Relaxed structures: YScGa4N6

Biaxial strain was applied to YScGa4N6 in the (100) plane. Positive strain is tensile. Indices refer to the conventional cell of the ordered crystal (Cm). On the hexagonal axes of the simpler crystal in which Sc and Ga aren't told apart, (100) is of the type {11-20}. The atoms and the rest of the lattice relaxed, so that the only stress is the imposed one.

YScGa4N6 (Cm), relaxed in r2SCAN (VASP):
{"group": "Cm", "cell": {"a": 5.822, "b": 10.114, "c": 5.222, "beta": 90.14}, "sites": [["Ga", "4b", 0.1637, 0.1737, 0.5084], ["Ga", "4b", 0.3324, 0.3298, 0.0106], ["N", "2a", 0.2021, 0.5, 0.1128], ["N", "2a", 0.3216, 0, 0.5767], ["N", "4b", 0.1423, 0.1884, 0.1377], ["N", "4b", 0.347, 0.3224, 0.6363], ["Sc", "2a", 0.1848, 0.5, 0.5184], ["Y", "2a", 0.3207, 0, 0.0302]]}

YScGa4N6 (Cm), -1.6% biaxial strain in the (100) plane, relaxed in r2SCAN (VASP):
{"group": "Cm", "cell": {"a": 5.915, "b": 9.953, "c": 5.139, "beta": 90.15}, "sites": [["Ga", "4b", 0.1665, 0.1699, 0.9886], ["Ga", "4b", 0.3375, 0.3265, 0.4902], ["N", "2a", 0.1771, 0.5, 0.4246], ["N", "2a", 0.2999, 0, 0.8882], ["N", "4b", 0.15, 0.1778, 0.3663], ["N", "4b", 0.3608, 0.3113, 0.865], ["Sc", "2a", 0.317, 0, 0.4776], ["Y", "2a", 0.1764, 0.5, 0.9656]]}

YScGa4N6 (Cm), -1.6% biaxial strain in the (100) plane, relaxed in PBEsol (VASP):
{"group": "Cm", "cell": {"a": 5.9, "b": 9.917, "c": 5.115, "beta": 90.15}, "sites": [["Ga", "4b", 0.167, 0.1699, 0.9882], ["Ga", "4b", 0.3371, 0.3267, 0.4897], ["N", "2a", 0.1755, 0.5, 0.424], ["N", "2a", 0.3015, 0, 0.8873], ["N", "4b", 0.1499, 0.1773, 0.3671], ["N", "4b", 0.3608, 0.312, 0.8657], ["Sc", "2a", 0.3174, 0, 0.4775], ["Y", "2a", 0.1761, 0.5, 0.9661]]}

YScGa4N6 (Cm), -0.8% biaxial strain in the (100) plane, relaxed in r2SCAN (VASP):
{"group": "Cm", "cell": {"a": 5.869, "b": 10.034, "c": 5.18, "beta": 90.15}, "sites": [["Ga", "4b", 0.167, 0.17, 0.9892], ["Ga", "4b", 0.337, 0.3264, 0.4909], ["N", "2a", 0.1777, 0.5, 0.4239], ["N", "2a", 0.2988, 0, 0.8876], ["N", "4b", 0.1515, 0.1777, 0.365], ["N", "4b", 0.3592, 0.3114, 0.8636], ["Sc", "2a", 0.3161, 0, 0.4795], ["Y", "2a", 0.1777, 0.5, 0.9676]]}

YScGa4N6 (Cm), -0.8% biaxial strain in the (100) plane, relaxed in PBEsol (VASP):
{"group": "Cm", "cell": {"a": 5.852, "b": 9.997, "c": 5.156, "beta": 90.15}, "sites": [["Ga", "4b", 0.1675, 0.17, 0.9888], ["Ga", "4b", 0.3365, 0.3266, 0.4905], ["N", "2a", 0.1761, 0.5, 0.4232], ["N", "2a", 0.3004, 0, 0.8866], ["N", "4b", 0.1515, 0.1773, 0.3657], ["N", "4b", 0.3592, 0.3121, 0.8643], ["Sc", "2a", 0.3165, 0, 0.4795], ["Y", "2a", 0.1775, 0.5, 0.9682]]}

YScGa4N6 (Cm), +0.8% biaxial strain in the (100) plane, relaxed in r2SCAN (VASP):
{"group": "Cm", "cell": {"a": 5.775, "b": 10.195, "c": 5.264, "beta": 90.14}, "sites": [["Ga", "4b", 0.1645, 0.1738, 0.5077], ["Ga", "4b", 0.3317, 0.3297, 0.0102], ["N", "2a", 0.2031, 0.5, 0.1132], ["N", "2a", 0.321, 0, 0.5774], ["N", "4b", 0.1439, 0.1882, 0.1389], ["N", "4b", 0.3455, 0.3225, 0.6375], ["Sc", "2a", 0.1858, 0.5, 0.5167], ["Y", "2a", 0.319, 0, 0.028]]}

YScGa4N6 (Cm), +0.8% biaxial strain in the (100) plane, relaxed in PBEsol (VASP):
{"group": "Cm", "cell": {"a": 5.757, "b": 10.159, "c": 5.239, "beta": 90.16}, "sites": [["Ga", "4b", 0.1645, 0.1736, 0.5081], ["Ga", "4b", 0.3315, 0.3299, 0.0102], ["N", "2a", 0.2018, 0.5, 0.1145], ["N", "2a", 0.3224, 0, 0.5784], ["N", "4b", 0.1443, 0.1876, 0.1383], ["N", "4b", 0.3451, 0.3229, 0.6368], ["Sc", "2a", 0.1854, 0.5, 0.5168], ["Y", "2a", 0.3197, 0, 0.0275]]}

YScGa4N6 (Cm), +1.6% biaxial strain in the (100) plane, relaxed in r2SCAN (VASP):
{"group": "Cm", "cell": {"a": 5.729, "b": 10.276, "c": 5.306, "beta": 90.14}, "sites": [["Ga", "4b", 0.1649, 0.1738, 0.5071], ["Ga", "4b", 0.3312, 0.3296, 0.0098], ["N", "2a", 0.2042, 0.5, 0.1137], ["N", "2a", 0.3202, 0, 0.5781], ["N", "4b", 0.1457, 0.188, 0.1401], ["N", "4b", 0.3438, 0.3226, 0.6386], ["Sc", "2a", 0.1868, 0.5, 0.5151], ["Y", "2a", 0.3175, 0, 0.026]]}

YScGa4N6 (Cm), +1.6% biaxial strain in the (100) plane, relaxed in PBEsol (VASP):
{"group": "Cm", "cell": {"a": 5.711, "b": 10.239, "c": 5.281, "beta": 90.16}, "sites": [["Ga", "4b", 0.165, 0.1737, 0.5075], ["Ga", "4b", 0.331, 0.3298, 0.0097], ["N", "2a", 0.2029, 0.5, 0.1149], ["N", "2a", 0.3216, 0, 0.5793], ["N", "4b", 0.1461, 0.1875, 0.1395], ["N", "4b", 0.3434, 0.323, 0.638], ["Sc", "2a", 0.1863, 0.5, 0.5151], ["Y", "2a", 0.3182, 0, 0.0253]]}

YScGa4N6 (Cm), +1.6% biaxial strain in the (100) plane, other dimensions held, relaxed in r2SCAN (VASP):
{"group": "Cm", "cell": {"a": 5.822, "b": 10.276, "c": 5.306, "beta": 90.14}, "sites": [["Ga", "4b", 0.1638, 0.1739, 0.5074], ["Ga", "4b", 0.3322, 0.3296, 0.0102], ["N", "2a", 0.2031, 0.5, 0.1138], ["N", "2a", 0.321, 0, 0.578], ["N", "4b", 0.1445, 0.188, 0.1388], ["N", "4b", 0.3449, 0.3226, 0.6375], ["Sc", "2a", 0.1854, 0.5, 0.5161], ["Y", "2a", 0.3197, 0, 0.0281]]}

YScGa4N6 (Cm), +1.6% biaxial strain in the (100) plane, other dimensions held, relaxed in PBEsol (VASP):
{"group": "Cm", "cell": {"a": 5.805, "b": 10.239, "c": 5.281, "beta": 90.16}, "sites": [["Ga", "4b", 0.164, 0.1738, 0.5078], ["Ga", "4b", 0.3319, 0.3298, 0.0103], ["N", "2a", 0.2017, 0.5, 0.115], ["N", "2a", 0.3225, 0, 0.5791], ["N", "4b", 0.1448, 0.1874, 0.1382], ["N", "4b", 0.3447, 0.3231, 0.6369], ["Sc", "2a", 0.1849, 0.5, 0.5162], ["Y", "2a", 0.3202, 0, 0.0274]]}
